Relaxed structures: Fe2Co2PtNi

Biaxial strain was applied to Fe2Co2PtNi in the (001) plane. Positive strain is tensile. The atoms and the rest of the lattice relaxed, so that the only stress is the imposed one.

Fe2Co2PtNi (P4mm), +1.2% biaxial strain in the (001) plane, spin-polarized, relaxed in PBE (VASP):
{"group": "P4mm", "cell": {"a": 2.903, "c": 8.69}, "sites": [["Co", "1b", 0.5, 0.5, 0.1904], ["Co", "1b", 0.5, 0.5, 0.5028], ["Fe", "1a", 0, 0, 0.339], ["Fe", "1a", 0, 0, 0.6625], ["Ni", "1b", 0.5, 0.5, 0.8065], ["Pt", "1a", 0, 0, 0.9988]]}

Fe2Co2PtNi (P4mm), +2.4% biaxial strain in the (001) plane, spin-polarized, relaxed in PBE (VASP):
{"group": "P4mm", "cell": {"a": 2.937, "c": 8.542}, "sites": [["Co", "1b", 0.5, 0.5, 0.1891], ["Co", "1b", 0.5, 0.5, 0.503], ["Fe", "1a", 0, 0, 0.3384], ["Fe", "1a", 0, 0, 0.6638], ["Ni", "1b", 0.5, 0.5, 0.8073], ["Pt", "1a", 0, 0, 0.9983]]}

Fe2Co2PtNi (P4mm), +3.6% biaxial strain in the (001) plane, spin-polarized, relaxed in PBE (VASP):
{"group": "P4mm", "cell": {"a": 2.972, "c": 8.406}, "sites": [["Co", "1b", 0.5, 0.5, 0.1875], ["Co", "1b", 0.5, 0.5, 0.5032], ["Fe", "1a", 0, 0, 0.3378], ["Fe", "1a", 0, 0, 0.6649], ["Ni", "1b", 0.5, 0.5, 0.8087], ["Pt", "1a", 0, 0, 0.9978]]}

Fe2Co2PtNi (P4mm), +3.6% biaxial strain in the (001) plane, other dimensions held, spin-polarized, relaxed in PBE (VASP):
{"group": "P4mm", "cell": {"a": 2.972, "c": 8.838}, "sites": [["Co", "1b", 0.5, 0.5, 0.1894], ["Co", "1b", 0.5, 0.5, 0.503], ["Fe", "1a", 0, 0, 0.3387], ["Fe", "1a", 0, 0, 0.6632], ["Ni", "1b", 0.5, 0.5, 0.8065], ["Pt", "1a", 0, 0, 0.9992]]}
